Relaxed structures: C

Sheets with different numbers of (0001) layers were taken from layered C, stacked as in the bulk. Each sheet stands free in vacuum, and its atoms and in-plane lattice relaxed.

A sheet of C (R-3m), 1 layer, relaxed in rVV10:
2
Lattice="2.4703 0 0 -1.2352 2.1394 0 0 0 13.0009" pbc="T T F"
C 0 0.713 6.5
C 1.235 1.426 6.5

A sheet of C (R-3m), 2 layers, relaxed in rVV10:
4
Lattice="2.4704 0 0 -1.2352 2.1394 0 0 0 16.3585" pbc="T T F"
C 0 0.713 6.476
C 1.235 1.426 6.475
C 1.235 0 9.883
C 0 0.713 9.882

A sheet of C (R-3m), 3 layers, relaxed in rVV10:
6
Lattice="2.4705 0 0 -1.2353 2.1395 0 0 0 19.7162" pbc="T T F"
C 0 0.713 6.471
C 1.235 1.426 6.47
C 1.235 0 9.859
C 0 0.713 9.857
C 1.235 0 13.245
C 1.235 1.426 13.246

A sheet of C (R-3m), 4 layers, relaxed in rVV10:
8
Lattice="2.4703 0 0 -1.2352 2.1394 0 0 0 23.0738" pbc="T T F"
C 0 0.713 6.466
C 1.235 1.426 6.465
C 1.235 0 9.852
C 0 0.713 9.851
C 1.235 0 13.221
C 1.235 1.426 13.223
C 0 0.713 16.609
C 1.235 1.426 16.608
